Relaxed structures: GaAl5N6

In GaAl5N6, every Ga atom was replaced by Sc or In. Each began in the structure of GaAl5N6, and the atoms and the lattice relaxed within its symmetry.

GaAl5N6 (P31m), relaxed in r2SCAN (our DFT code):
{"group": "P31m", "cell": {"a": 5.401, "c": 5.019}, "sites": [["Al", "2b", "1/3", "2/3", 0.9999], ["Al", "3c", 0, 0.6646, 0.5005], ["Ga", "1a", 0, 0, 0.9996], ["N", "1a", 0, 0, 0.6087], ["N", "2b", "1/3", "2/3", 0.6215], ["N", "3c", 0, 0.6582, 0.1225]]}

GaAl5N6 (P31m), relaxed in r2SCAN-L (VASP):
{"group": "P31m", "cell": {"a": 5.394, "c": 5.025}, "sites": [["Al", "2b", "1/3", "2/3", 0.9994], ["Al", "3c", 0, 0.664, 0.5001], ["Ga", "1a", 0, 0, 0.9999], ["N", "1a", 0, 0, 0.6074], ["N", "2b", "1/3", "2/3", 0.622], ["N", "3c", 0, 0.6567, 0.1231]]}

ScAl5N6 (P31m), relaxed in r2SCAN (our DFT code):
{"group": "P31m", "cell": {"a": 5.515, "c": 5.001}, "sites": [["Al", "2b", "1/3", "2/3", 0.0018], ["Al", "3c", 0, 0.6578, 0.5004], ["N", "1a", 0, 0, 0.5839], ["N", "2b", "1/3", "2/3", 0.6218], ["N", "3c", 0, 0.6371, 0.1232], ["Sc", "1a", 0, 0, 0.018]]}

ScAl5N6 (P31m), relaxed in PBEsol (our DFT code):
{"group": "P31m", "cell": {"a": 5.523, "c": 4.994}, "sites": [["Al", "2b", "1/3", "2/3", 0.002], ["Al", "3c", 0, 0.6584, 0.5011], ["N", "1a", 0, 0, 0.5863], ["N", "2b", "1/3", "2/3", 0.6209], ["N", "3c", 0, 0.639, 0.1223], ["Sc", "1a", 0, 0, 0.0174]]}

ScAl5N6 (P31m), relaxed in r2SCAN-L (VASP):
{"group": "P31m", "cell": {"a": 5.507, "c": 5.002}, "sites": [["Al", "2b", "1/3", "2/3", 0.0013], ["Al", "3c", 0, 0.6577, 0.5003], ["N", "1a", 0, 0, 0.5836], ["N", "2b", "1/3", "2/3", 0.622], ["N", "3c", 0, 0.6362, 0.1236], ["Sc", "1a", 0, 0, 0.0179]]}

InAl5N6 (P31m), relaxed in r2SCAN (our DFT code):
{"group": "P31m", "cell": {"a": 5.5, "c": 5.103}, "sites": [["Al", "2b", "1/3", "2/3", 0.0007], ["Al", "3c", 0, 0.6573, 0.4988], ["In", "1a", 0, 0, 0.0048], ["N", "1a", 0, 0, 0.5769], ["N", "2b", "1/3", "2/3", 0.6264], ["N", "3c", 0, 0.6307, 0.1292]]}

InAl5N6 (P31m), relaxed in r2SCAN-L (VASP):
{"group": "P31m", "cell": {"a": 5.497, "c": 5.105}, "sites": [["Al", "2b", "1/3", "2/3", 0.0007], ["Al", "3c", 0, 0.657, 0.4988], ["In", "1a", 0, 0, 0.0043], ["N", "1a", 0, 0, 0.5752], ["N", "2b", "1/3", "2/3", 0.6267], ["N", "3c", 0, 0.6293, 0.1298]]}

ScAl5N6 (P31m), held on the lattice of GaAl5N6, relaxed in r2SCAN (our DFT code):
{"group": "P31m", "cell": {"a": 5.401, "c": 5.019}, "sites": [["Al", "2b", "1/3", "2/3", 0.9998], ["Al", "3c", 0, 0.6583, 0.4987], ["N", "1a", 0, 0, 0.5854], ["N", "2b", "1/3", "2/3", 0.6243], ["N", "3c", 0, 0.6373, 0.1261], ["Sc", "1a", 0, 0, 0.0122]]}

ScAl5N6 (P31m), held on the lattice of GaAl5N6, relaxed in PBEsol (our DFT code):
{"group": "P31m", "cell": {"a": 5.41, "c": 5.025}, "sites": [["Al", "2b", "1/3", "2/3", 0.9998], ["Al", "3c", 0, 0.6588, 0.499], ["N", "1a", 0, 0, 0.588], ["N", "2b", "1/3", "2/3", 0.6238], ["N", "3c", 0, 0.6392, 0.1256], ["Sc", "1a", 0, 0, 0.0112]]}

ScAl5N6 (P31m), held on the lattice of GaAl5N6, relaxed in r2SCAN-L (VASP):
{"group": "P31m", "cell": {"a": 5.394, "c": 5.025}, "sites": [["Al", "2b", "1/3", "2/3", 0.9993], ["Al", "3c", 0, 0.6584, 0.4986], ["N", "1a", 0, 0, 0.5853], ["N", "2b", "1/3", "2/3", 0.6245], ["N", "3c", 0, 0.6365, 0.1266], ["Sc", "1a", 0, 0, 0.0117]]}
